Relaxed structures: SrGaSnH

In SrGaSnH, one Sn atom in 9 was replaced by P or Bi. All runs used one cell of 36 atoms, in which the atoms and the lattice relaxed.

SrGaSnH (P3m1), relaxed in PBE (Quantum ESPRESSO):
{"group": "P3m1", "cell": {"a": 4.483, "c": 5.185}, "sites": [["Ga", "1b", "1/3", "2/3", 0.3996], ["H", "1b", "1/3", "2/3", 0.0619], ["Sn", "1c", "2/3", "1/3", 0.5463], ["Sr", "1a", 0, 0, 0.0029]]}

P substituting for Sn in SrGaSnH (P3m1), 1 in 9, spin-polarized, relaxed in PBE (Quantum ESPRESSO):
{"group": "R3m", "cell": {"a": 13.421, "c": 15.359}, "sites": [["Ga", "9b", 0.1053, 0.2106, 0.5867], ["Ga", "9b", 0.1105, 0.2209, 0.2439], ["Ga", "9b", 0.1108, 0.2217, 0.9106], ["H", "9b", 0.1039, 0.2078, 0.4728], ["H", "9b", 0.1106, 0.2212, 0.7959], ["H", "9b", 0.1111, 0.2222, 0.1299], ["P", "3a", 0, 0, 0.6222], ["Sn", "3a", 0, 0, 0.293], ["Sn", "3a", 0, 0, 0.9582], ["Sn", "18c", 0.0012, 0.3337, 0.2918], ["Sr", "9b", 0.2216, 0.4433, 0.112], ["Sr", "9b", 0.2221, 0.4441, 0.7763], ["Sr", "9b", 0.2222, 0.1111, 0.7745]]}

Bi substituting for Sn in SrGaSnH (P3m1), 1 in 9, spin-polarized, relaxed in PBE (Quantum ESPRESSO):
{"group": "R3m", "cell": {"a": 13.587, "c": 15.445}, "sites": [["Bi", "3a", 0, 0, 0.9548], ["Ga", "9b", 0.0994, 0.5497, 0.5814], ["Ga", "9b", 0.1102, 0.2204, 0.5779], ["Ga", "9b", 0.1106, 0.2213, 0.2434], ["H", "9b", 0.1108, 0.2215, 0.4647], ["H", "9b", 0.1108, 0.2215, 0.1297], ["H", "9b", 0.1109, 0.5555, 0.4683], ["Sn", "3a", 0, 0, 0.2918], ["Sn", "3a", 0, 0, 0.6278], ["Sn", "18c", 0.0041, 0.335, 0.293], ["Sr", "9b", 0.2212, 0.4424, 0.7763], ["Sr", "9b", 0.2217, 0.4435, 0.4478], ["Sr", "9b", 0.2222, 0.4444, 0.1103]]}

Bi substituting for Sn in SrGaSnH (P3m1), 1 in 9, spin-polarized, relaxed in r2SCAN (VASP):
{"group": "R3m", "cell": {"a": 13.457, "c": 15.394}, "sites": [["Bi", "3a", 0, 0, 0.6206], ["Ga", "9b", 0.0998, 0.5499, 0.2485], ["Ga", "9b", 0.1104, 0.2209, 0.2448], ["Ga", "9b", 0.1108, 0.2215, 0.9112], ["H", "9b", 0.1106, 0.2212, 0.7989], ["H", "9b", 0.1107, 0.5553, 0.1371], ["H", "9b", 0.1108, 0.2216, 0.1334], ["Sn", "3a", 0, 0, 0.2928], ["Sn", "3a", 0, 0, 0.9574], ["Sn", "18c", 0.0037, 0.3348, 0.9584], ["Sr", "9b", 0.2215, 0.4431, 0.4418], ["Sr", "9b", 0.2219, 0.4438, 0.1124], ["Sr", "9b", 0.222, 0.4439, 0.7755]]}
